Relaxed structures: KLi2AcAs2

In KLi2AcAs2, a fraction x of the Ac atoms was replaced by La. Every composition used one cell of 12 atoms with 2 of these sites, and the atoms and the lattice relaxed.

KLi2AcAs2 (C2/m), relaxed in HSE06:
{"group": "C2/m", "cell": {"a": 7.823, "b": 4.517, "c": 8.803, "beta": 90.0}, "sites": [["Ac", "2c", 0, 0, 0.5], ["As", "4i", 0.1667, 0.5, 0.7168], ["K", "2a", 0, 0, 0], ["Li", "4i", 0.1667, 0.5, 0.2429]]}

KLi2AcAs2 (C2/m), relaxed in PBEsol:
{"group": "C2/m", "cell": {"a": 7.784, "b": 4.495, "c": 8.638, "beta": 90.0}, "sites": [["Ac", "2c", 0, 0, 0.5], ["As", "4i", 0.1667, 0.5, 0.7169], ["K", "2a", 0, 0, 0], ["Li", "4i", 0.1667, 0.5, 0.2407]]}

KLi2AcAs2 (C2/m), relaxed in r2SCAN:
{"group": "C2/m", "cell": {"a": 7.842, "b": 4.529, "c": 8.774, "beta": 90.0}, "sites": [["Ac", "2c", 0, 0, 0.5], ["As", "4i", 0.1667, 0.5, 0.7186], ["K", "2a", 0, 0, 0], ["Li", "4i", 0.1667, 0.5, 0.2397]]}

KLi2LaAs2 (C2/m), relaxed in HSE06:
{"group": "C2/m", "cell": {"a": 7.7, "b": 4.447, "c": 8.663, "beta": 90.0}, "sites": [["As", "4i", 0.1667, 0.5, 0.7075], ["K", "2a", 0, 0, 0], ["La", "2c", 0, 0, 0.5], ["Li", "4i", 0.1667, 0.5, 0.2549]]}

KLi2LaAs2 (C2/m), relaxed in PBEsol:
{"group": "C2/m", "cell": {"a": 7.674, "b": 4.432, "c": 8.484, "beta": 90.0}, "sites": [["As", "4i", 0.1667, 0.5, 0.7059], ["K", "2a", 0, 0, 0], ["La", "2c", 0, 0, 0.5], ["Li", "4i", 0.1667, 0.5, 0.2549]]}

KLi2LaAs2 (C2/m), relaxed in r2SCAN:
{"group": "C2/m", "cell": {"a": 7.72, "b": 4.458, "c": 8.635, "beta": 90.0}, "sites": [["As", "4i", 0.1667, 0.5, 0.7089], ["K", "2a", 0, 0, 0], ["La", "2c", 0, 0, 0.5], ["Li", "4i", 0.1667, 0.5, 0.2524]]}
